Crystal record: Sn2Pb5SeTe6 (R3m)

Sn2Pb5SeTe6 was modelled from Sn2Ge5SeTe6 (R3m; itself made from GeTe by substitution) by replacing Ge by Pb.

Structure relaxed by PBEsol in our DFT code. Also run on that structure: the hybrid HSE06 (our DFT code). Relaxed separately: the machine-learned potential PET-MAD-S 1.6.

Computing times, on virtual CPUs of a shared AMD EPYC server
Method | k-points | One run
PBEsol (our DFT code) | 6×6×6 | 3.2 min on 1 CPU
MS0 (VASP) | 6×6×6 | not given
r2SCAN (our DFT code) | 6×6×6 | 91 s on 2 CPUs
HSE06 (our DFT code) | 3×3×3 | 71 s on 4 CPUs
r2SCANh (our DFT code) | 4×4×4 | 1.7 min on 8 CPUs
PET-MAD-S 1.6 | n/a | under 1 s on 1 CPU
One run is the wall time to compute the 14-atom cell from scratch, at fixed geometry with those k-points, plus any analysis of its bands, orbitals and charges, which differs between methods. Semilocal runs correct the energies, forces and stresses of r2SCANh (our DFT code) for a coarse k-mesh, and a single run's time leaves them out.

Spin-orbit coupling is left out of the properties listed below, though the crystal holds Pb and Te.

Property | Method and value
Band gap (eV) | PBEsol gives 0.33, HSE06 gives 0.68
Formation energy (eV/atom) | PBEsol gives −0.369, PET-MAD-S 1.6 gives −0.473
Volume per atom (Å³) | PBEsol gives 32.00, PET-MAD-S 1.6 gives 33.65
Highest TO phonon at Γ (cm⁻¹) | PBEsol gives 135, PET-MAD-S 1.6 gives 133

In PBEsol the gap is direct. The hybrid r2SCANh in our DFT code disagrees on the band gap, giving 1.06 eV.

The polar vibrations of monochalcogenides of Ge, Sn or Pb are sensitive to the pseudopotential, the basis and, with a narrow gap or none, the k-mesh. Under one functional, two programs can differ on them by tens of cm⁻¹, and even on whether the cell is stable, so a difference between methods needn't come from the functional. At 0 K, PBEsol finds no imaginary vibration at the zone centre, though r2SCAN in our DFT code finds a vibration that is very soft or unstable.

The crystal is trigonal (R3m). Its primitive cell in fractional coordinates:
a, b, c = 4.489, 4.489, 25.797 Å; α, β, γ = 94.99°, 94.99°, 60°
Pb 0.0007 0.0007 0.0022
Pb 0.2849 0.2849 0.8548
Pb 0.5692 0.5692 0.7075
Pb 0.8532 0.8532 0.5597
Pb 0.7166 0.7166 0.1499
Se 0.498 0.498 0.4939
Sn 0.1449 0.1449 0.4346
Sn 0.4314 0.4314 0.2941
Te 0.6426 0.6426 0.9279
Te 0.9269 0.9269 0.7806
Te 0.211 0.211 0.6329
Te 0.7877 0.7877 0.3632
Te 0.0745 0.0745 0.2234
Te 0.3585 0.3585 0.0754